Relaxed structures: KNaCaSn

In KNaCaSn, every Ca atom was replaced by Sr, Cd or Ba. Each began in the structure of KNaCaSn, and the atoms and the lattice relaxed within its symmetry.

KNaCaSn (F-43m), relaxed in PBEsol (VASP):
{"group": "F-43m", "cell": {"a": 7.834}, "sites": [["Ca", "4d", 0.25, 0.25, 0.75], ["K", "4a", 0, 0, 0], ["Na", "4c", 0.25, 0.25, 0.25], ["Sn", "4b", 0, 0, 0.5]]}

KNaCaSn (F-43m), relaxed in optB88-vdW (Quantum ESPRESSO):
{"group": "F-43m", "cell": {"a": 7.857}, "sites": [["Ca", "4d", 0.25, 0.25, 0.75], ["K", "4a", 0, 0, 0], ["Na", "4c", 0.25, 0.25, 0.25], ["Sn", "4b", 0, 0, 0.5]]}

KNaCaSn (F-43m), relaxed in r2SCAN+D3(BJ) (GPAW):
{"group": "F-43m", "cell": {"a": 7.815}, "sites": [["Ca", "4d", 0.25, 0.25, 0.75], ["K", "4a", 0, 0, 0], ["Na", "4c", 0.25, 0.25, 0.25], ["Sn", "4b", 0, 0, 0.5]]}

KNaSrSn (F-43m), relaxed in PBEsol (VASP):
{"group": "F-43m", "cell": {"a": 8.039}, "sites": [["K", "4a", 0, 0, 0], ["Na", "4c", 0.25, 0.25, 0.25], ["Sn", "4b", 0, 0, 0.5], ["Sr", "4d", 0.25, 0.25, 0.75]]}

KNaSrSn (F-43m), relaxed in optB88-vdW (Quantum ESPRESSO):
{"group": "F-43m", "cell": {"a": 8.068}, "sites": [["K", "4a", 0, 0, 0], ["Na", "4c", 0.25, 0.25, 0.25], ["Sn", "4b", 0, 0, 0.5], ["Sr", "4d", 0.25, 0.25, 0.75]]}

KNaSrSn (F-43m), relaxed in r2SCAN+D3(BJ) (GPAW):
{"group": "F-43m", "cell": {"a": 8.03}, "sites": [["K", "4a", 0, 0, 0], ["Na", "4c", 0.25, 0.25, 0.25], ["Sn", "4b", 0, 0, 0.5], ["Sr", "4d", 0.25, 0.25, 0.75]]}

KNaCdSn (F-43m), relaxed in PBEsol (VASP):
{"group": "F-43m", "cell": {"a": 7.513}, "sites": [["Cd", "4d", 0.25, 0.25, 0.75], ["K", "4a", 0, 0, 0], ["Na", "4c", 0.25, 0.25, 0.25], ["Sn", "4b", 0, 0, 0.5]]}

KNaCdSn (F-43m), relaxed in optB88-vdW (Quantum ESPRESSO):
{"group": "F-43m", "cell": {"a": 7.625}, "sites": [["Cd", "4d", 0.25, 0.25, 0.75], ["K", "4a", 0, 0, 0], ["Na", "4c", 0.25, 0.25, 0.25], ["Sn", "4b", 0, 0, 0.5]]}

KNaCdSn (F-43m), relaxed in r2SCAN+D3(BJ) (GPAW):
{"group": "F-43m", "cell": {"a": 7.472}, "sites": [["Cd", "4d", 0.25, 0.25, 0.75], ["K", "4a", 0, 0, 0], ["Na", "4c", 0.25, 0.25, 0.25], ["Sn", "4b", 0, 0, 0.5]]}

KNaBaSn (F-43m), relaxed in PBEsol (VASP):
{"group": "F-43m", "cell": {"a": 8.198}, "sites": [["Ba", "4d", 0.25, 0.25, 0.75], ["K", "4a", 0, 0, 0], ["Na", "4c", 0.25, 0.25, 0.25], ["Sn", "4b", 0, 0, 0.5]]}

KNaBaSn (F-43m), relaxed in optB88-vdW (Quantum ESPRESSO):
{"group": "F-43m", "cell": {"a": 8.266}, "sites": [["Ba", "4d", 0.25, 0.25, 0.75], ["K", "4a", 0, 0, 0], ["Na", "4c", 0.25, 0.25, 0.25], ["Sn", "4b", 0, 0, 0.5]]}

KNaBaSn (F-43m), relaxed in r2SCAN+D3(BJ) (GPAW):
{"group": "F-43m", "cell": {"a": 8.231}, "sites": [["Ba", "4d", 0.25, 0.25, 0.75], ["K", "4a", 0, 0, 0], ["Na", "4c", 0.25, 0.25, 0.25], ["Sn", "4b", 0, 0, 0.5]]}

KNaSrSn (F-43m), held on the lattice of KNaCaSn, relaxed in r2SCAN (VASP):
{"group": "F-43m", "cell": {"a": 7.888}, "sites": [["K", "4a", 0, 0, 0], ["Na", "4c", 0.25, 0.25, 0.25], ["Sn", "4b", 0, 0, 0.5], ["Sr", "4d", 0.25, 0.25, 0.75]]}

KNaSrSn (F-43m), held on the lattice of KNaCaSn, relaxed in PBEsol (VASP):
{"group": "F-43m", "cell": {"a": 7.833}, "sites": [["K", "4a", 0, 0, 0], ["Na", "4c", 0.25, 0.25, 0.25], ["Sn", "4b", 0, 0, 0.5], ["Sr", "4d", 0.25, 0.25, 0.75]]}

KNaSrSn (F-43m), held on the lattice of KNaCaSn, relaxed in optB88-vdW (Quantum ESPRESSO):
{"group": "F-43m", "cell": {"a": 7.856}, "sites": [["K", "4a", 0, 0, 0], ["Na", "4c", 0.25, 0.25, 0.25], ["Sn", "4b", 0, 0, 0.5], ["Sr", "4d", 0.25, 0.25, 0.75]]}

KNaSrSn (F-43m), held on the lattice of KNaCaSn, relaxed in r2SCAN+D3(BJ) (GPAW):
{"group": "F-43m", "cell": {"a": 7.815}, "sites": [["K", "4a", 0, 0, 0], ["Na", "4c", 0.25, 0.25, 0.25], ["Sn", "4b", 0, 0, 0.5], ["Sr", "4d", 0.25, 0.25, 0.75]]}
